Computed properties of Hf3Zr3C2N2 (R-3)

Hf3Zr3C2N2 was modelled from Zr3CN (R-3; itself made from Zr3N2 by substitution) by making a 2 + 2 superlattice of Zr and Hf (0001) planes.

Structure relaxed by PBEsol in the program VASP. Relaxed separately: the machine-learned potential PET-OMat-S.

Computing times, on virtual CPUs of a shared server
Method | k-points | One run
PBEsol (VASP) | 7×7×7 | 2.9 min on 12 CPUs
PET-OMat-S | n/a | under 1 s on 1 CPU
One run is the wall time to compute the 20-atom cell from scratch, at fixed geometry with those k-points, plus any analysis of its bands, orbitals and charges, which differs between methods.

The density of states is a broadened average over interpolated bands, and can be 20% or more from the value at the Fermi level itself. The formation energy's elemental references include diamond-cubic C.

Method | Formation energy (eV/atom) | Volume per atom (Å³) | Bulk modulus (GPa) | Density of states within 0.4 eV of E_F (states/eV per atom)
PBEsol | −1.162 | 14.27 | n/a | 0.57
PET-OMat-S | −1.097 | 14.67 | 186 | n/a

It has no band gap in PBEsol, and the states at the Fermi level are mainly Zr d and Hf d.

At 0 K, PET-OMat-S finds no imaginary vibration in a supercell of 80 atoms.

Trigonal, R-3 (No. 148, hexagonal axes), with a = 5.610 Å, c = 31.401 Å
C 6c (0, 0, 0.4210), 6c (0, 0, 0.0814)
N 6c (0, 0, 0.1692), 6c (0, 0, 0.3310)
Hf 18f (0.3257, 0.0029, 0.1254)
Zr 18f (0.0105, 0.3403, 0.2911)